Relaxed structures: WMoS4

One point defect at a time was put into WMoS4: S vacancy (site 3 of 4); W vacancy; W interstitial. The perfect cell has 36 atoms. Its lattice was held, and the atoms relaxed.

A neutral S vacancy (site 3 of 4) in WMoS4 (P-3m1), 36-atom cell, relaxed in rVV10:
{"group": "P31m", "cell": {"a": 5.567, "c": 24.905}, "sites": [["Mo", "1a", 0, 0, 0.6246], ["Mo", "2b", "1/3", "2/3", 0.6246], ["Mo", "3c", 0, 0.3346, 0.3744], ["S", "1a", 0, 0, 0.4352], ["S", "1a", 0, 0, 0.8114], ["S", "1a", 0, 0, 0.9387], ["S", "2b", "1/3", "2/3", 0.311], ["S", "2b", "1/3", "2/3", 0.4381], ["S", "2b", "1/3", "2/3", 0.8114], ["S", "2b", "1/3", "2/3", 0.9387], ["S", "3c", 0, 0.333, 0.1897], ["S", "3c", 0, 0.3331, 0.5612], ["S", "3c", 0, 0.3334, 0.0624], ["S", "3c", 0, 0.3334, 0.6879], ["W", "1a", 0, 0, 0.126], ["W", "2b", "1/3", "2/3", 0.1261], ["W", "3c", 0, 0.3333, 0.8751]]}

A neutral W vacancy in WMoS4 (P-3m1), 36-atom cell, relaxed in rVV10:
35
Lattice="0 5.5674 0 -4.8215 -2.7837 0 0 0 24.905" pbc="T T T"
S -3.157 -1.808 1.593
S -1.617 0.847 1.593
S -0.087 3.753 1.593
W -3.228 1.859 2.8
W -1.621 -0.925 3.463
S -4.761 0.97 4.669
S -1.691 0.975 4.669
S -3.231 3.631 4.669
S -1.621 -0.925 7.754
S -3.228 1.859 7.761
S -0.013 1.859 7.754
Mo -3.227 -1.853 9.333
Mo -1.621 0.93 9.333
Mo -0.014 3.715 9.333
S -1.621 -0.925 10.911
S -3.228 1.859 10.911
S -0.013 1.859 10.91
S -3.228 -1.853 13.99
S -1.621 0.931 13.99
S -0.013 3.715 13.99
Mo -1.621 -0.925 15.568
Mo -3.228 1.859 15.568
Mo -0.013 1.859 15.568
S -3.228 -1.853 17.145
S -1.621 0.931 17.145
S -0.013 3.715 17.145
S -1.621 -0.925 20.23
S -3.228 1.859 20.231
S -0.013 1.859 20.231
W -3.228 -1.853 21.817
W -1.621 0.931 21.817
W -0.013 3.715 21.817
S -1.621 -0.925 23.397
S -3.228 1.859 23.404
S -0.013 1.859 23.403

A neutral W interstitial in WMoS4 (P-3m1), 36-atom cell, spin-polarized, relaxed in rVV10:
{"group": "P31m", "cell": {"a": 5.567, "c": 24.905}, "sites": [["Mo", "1a", 0, 0, 0.3812], ["Mo", "2b", "1/3", "2/3", 0.3811], ["Mo", "3c", 0, 0.6667, 0.6226], ["S", "1a", 0, 0, 0.0769], ["S", "1a", 0, 0, 0.2009], ["S", "1a", 0, 0, 0.5595], ["S", "1a", 0, 0, 0.6856], ["S", "2b", "1/3", "2/3", 0.0742], ["S", "2b", "1/3", "2/3", 0.2034], ["S", "2b", "1/3", "2/3", 0.5595], ["S", "2b", "1/3", "2/3", 0.6857], ["S", "3c", 0, 0.6531, 0.9319], ["S", "3c", 0, 0.6665, 0.4442], ["S", "3c", 0, 0.6669, 0.3181], ["S", "3c", 0, 0.6691, 0.8015], ["W", "1a", 0, 0, 0.8647], ["W", "1a", 0, 0, 0.983], ["W", "2b", "1/3", "2/3", 0.8645], ["W", "3c", 0, 0.6569, 0.1393]]}
